Crystal record: Co2RhIr (Pmm2)

This crystal was derived from Ru3Ir (Pmm2; itself made from Ru by substitution) by replacing Ru by Co, then replacing 33.3% of the Co by Rh in an ordered pattern.

The geometry is from PBE (VASP, 450 eV cutoff) under symmetry constraints. Single-point runs followed with r2SCAN (Quantum ESPRESSO). Values from the machine-learned potential PET-OMat-S follow a separate relaxation.

Computing times, on virtual CPUs of a shared server
Method | k-points | One run
PBE (VASP) | 14×9×8 | not given
r2SCAN (Quantum ESPRESSO) | 14×9×8 | 8.8 min on 12 CPUs
PET-OMat-S | n/a | under 1 s on 1 CPU
One run is the wall time to compute the 4-atom cell from scratch, at fixed geometry with those k-points, plus any analysis of its bands, orbitals and charges, which differs between methods.

The density of states is a broadened average over interpolated bands, and can be 20% or more from the value at the Fermi level itself. The spins were started parallel, and another order may lie lower.

Property | Method and value
Formation energy (eV/atom) | PBE gives 0.032, PET-OMat-S gives 0.025
Spin moment per atom (μB) | PBE gives 0.94, r2SCAN gives 1.46
Volume per atom (Å³) | PBE gives 12.66, PET-OMat-S gives 12.58
Bulk modulus (GPa) | PET-OMat-S gives 160
Density of states within 0.4 eV of E_F (states/eV per atom) | PBE gives 1.41, r2SCAN gives 0.88

It has no band gap in PBE, and the states at the Fermi level are mainly Co d, Rh d and Ir d. In Quantum ESPRESSO, PBE gives a spin moment per atom of 1.07 μB. Local-orbital PBE in the program CP2K has no result, as it didn't converge within the allowed steps.

At 0 K, PET-OMat-S finds no imaginary vibration in a supercell of 64 atoms. In PBE it is unstable against its elements.

data_Co2RhIr
_symmetry_space_group_name_H-M 'Pmm2'
_symmetry_Int_Tables_number 25
_cell_length_a 2.667
_cell_length_b 4.203
_cell_length_c 4.518
_cell_angle_alpha 90
_cell_angle_beta 90
_cell_angle_gamma 90
loop_
_atom_site_label
_atom_site_fract_x
_atom_site_fract_y
_atom_site_fract_z
Rh1 0 0 0.176
Co1 0.5 0.5 0.3355
Co2 0.5 0 0.6647
Ir1 0 0.5 0.8238